LiSc2TaO6 (R3)

The starting structure is a calculated one from the Alexandria database (agm004950887).

HSE06: hybrid DFT (our DFT code), gave the structure
r2SCAN: meta-GGA DFT (our DFT code), relaxed for itself
DD-RSH-CAM+SOC: dielectric-dependent hybrid DFT (our DFT code), at the HSE06 geometry

Computing times, on virtual CPUs of a shared AMD EPYC server
Method | k-points | One run
HSE06 (our DFT code) | 6×6×6 | 98 s on 2 CPUs
r2SCAN (our DFT code) | 6×6×6 | 35 s on 1 CPU
r2SCAN+D3(BJ) (our DFT code) | 6×6×6 | 30 s on 1 CPU
DD-RSH-CAM+SOC (our DFT code) | 4×4×4 | 2.9 min on 4 CPUs
G0W0@PBEsol (VASP) | 4×4×4 | not given
QSGW (VASP) | 2×2×2 | not given
G0W0+BSE (VASP) | 5×5×5 | not given
One run is the wall time to compute the 10-atom cell from scratch, at fixed geometry with those k-points, plus any analysis of its bands, orbitals and charges, which differs between methods. One run of DD-RSH-CAM+SOC (our DFT code) leaves out the run for its permittivity. The time of a method with +BSE in its name includes its semilocal bands and screening, but not the run whose gap it borrows.

DD-RSH-CAM is a range-separated dielectric-dependent hybrid on PBE, with full exact exchange at short range and a share 1/ε∞ at long range. Its range is here the published mean, and isn't fitted. By the cell's electronic permittivity in r2SCAN, 1/ε∞ is 24.3%.

The crystal is trigonal (R3). Its primitive cell in extended XYZ format, in Å:
10
Lattice="-2.6379 -1.523 -4.8013 0 3.046 -4.8013 2.6379 -1.523 -4.8013" pbc="T T T"
Li 0 0 -0.115
O -0.921 1.458 -7.674
O -0.802 -1.527 -7.674
O 1.723 0.069 -7.674
O 0.695 -1.344 -5.423
O 0.817 1.274 -5.423
O -1.512 0.07 -5.423
Sc 0 0 -11.101
Sc 0 0 -3.906
Ta 0 0 -6.826

Li has 3 O at 2.02 Å; Sc has 6 O at 2.04 to 2.20 Å; Ta has 6 O at 1.92 to 2.06 Å.

Property | HSE06 | r2SCAN | DD-RSH-CAM+SOC
Band gap (eV) | 6.00 | 4.73 | 7.51
Formation energy (eV/atom) | −3.244 | −3.365 | n/a
Volume per atom (Å³) | 11.57 | 11.53 | n/a

In HSE06 the gap is indirect. QSGW tends to overestimate gaps. The self-consistent QSGW in the program VASP gives a band gap of 7.69 eV. Excitons were added by the Bethe-Salpeter equation (G0W0+BSE, in VASP), on PBEsol bands moved rigidly to the gap of G0W0@PBEsol. In tests, such excitons' binding energies lay up to 35% above those of published calculations. The ions are held still. In a polar crystal their screening weakens the real binding, at times severalfold if it is well under 1 eV. The equation's k-mesh and limited bands can put its refractive index 5% off, or 10% near the absorption edge. Too narrow a borrowed gap puts the excitons too low by as much, and an index too high. In G0W0+BSE, the lowest direct exciton's binding energy is 1.14 eV, the lowest bright exciton's energy is 5.30 eV and the mean refractive index at 589 nm is 2.11. The binding energy counts from the smallest direct gap, and that exciton is bright.

At 0 K, HSE06 finds no imaginary vibration at the zone centre.